Monoclinic Mg8Sn2Se5STe4 from first principles

Mg8Sn2Se5STe4 was built from Cd4SnS3Te2 (R3m; itself made from SnGe4SeTe4 by substitution) by replacing Cd by Mg, then replacing 83.3% of the S by Se in an ordered pattern.

We optimised the atoms and lattice with plane-wave r2SCAN in VASP, keeping the symmetry. We then ran the hybrid HSE06 (VASP) on the result. For comparison we relaxed it with PBEsol (VASP).

Computing times, on virtual CPUs of a shared Intel Xeon server
Method | k-points | One run
r2SCAN (VASP) | 6×3×2 | 4.9 min on 4 CPUs
PBEsol (VASP) | 6×3×2 | 6.5 min on 1 CPU
HSE06 (VASP) | 3×2×1 | 4.9 min on 6 CPUs
HSE03 (VASP) | 3×2×1 | 4.4 min on 6 CPUs
One run is the wall time to compute the 20-atom cell from scratch, at fixed geometry with those k-points, plus any analysis of its bands, orbitals and charges, which differs between methods.

Spin-orbit coupling is left out of the properties listed below, though the crystal holds Te. The formation energy's elemental references include the S8 molecule. Optical values are for the mean permittivity over polarisations, from direct transitions, broadened by 0.1 eV or more, and lack excitons, local fields and phonons. They have a k-mesh of their own (8×4×4), which can leave them a few per cent off. For HSE06 they come from the transitions of r2SCAN, all moved by the difference between the direct gaps, which can jump by a few tenths of an eV where that gap changes its k-point or its bands. The onset of absorption is not the band gap. In tests on known crystals, it was typically 23% too low in PBEsol and 8% too low in r2SCAN, but 9% too high with the hybrid HSE06.

The crystal is monoclinic (Pm). Its primitive cell in POSCAR format:
Mg8Sn2Se5STe4
1.0
-2.025 -3.5073 0
-6.0697 3.5043 -0.0015
2.0201 -1.1663 -16.7579
Se S Mg Sn Te
5 1 8 2 4
Direct
0 0.8902 0.6753
0.5 0.3929 0.6722
0.5 0.9972 0.4961
0 0.7026 0.1057
0.5 0.2008 0.1056
0 0.4995 0.4948
0 0.2024 0.5874
0.5 0.6911 0.5866
0 0.7934 0.409
0.5 0.3119 0.4108
0.5 0.9039 0.2009
0 0.3959 0.1995
0 0.0052 0.0163
0.5 0.5055 0.0167
0.5 0.0956 0.7883
0 0.5971 0.7877
0 0.1016 0.3039
0.5 0.5998 0.3014
0 0.3033 0.9116
0.5 0.8033 0.9091

Method | Band gap (eV) | Formation energy (eV/atom) | Volume per atom (Å³) | Onset of strong absorption (10 per μm), in eV
r2SCAN | 0.71 | −1.044 | 23.78 | 2.18
HSE06 | 0.84 | n/a | n/a | 2.32
PBEsol | 0.30 | −0.917 | 23.35 | 1.86

In r2SCAN the gap is indirect; the valence edge is mainly Se p, Te p and Sn s; the conduction edge is mainly Mg s and Sn p.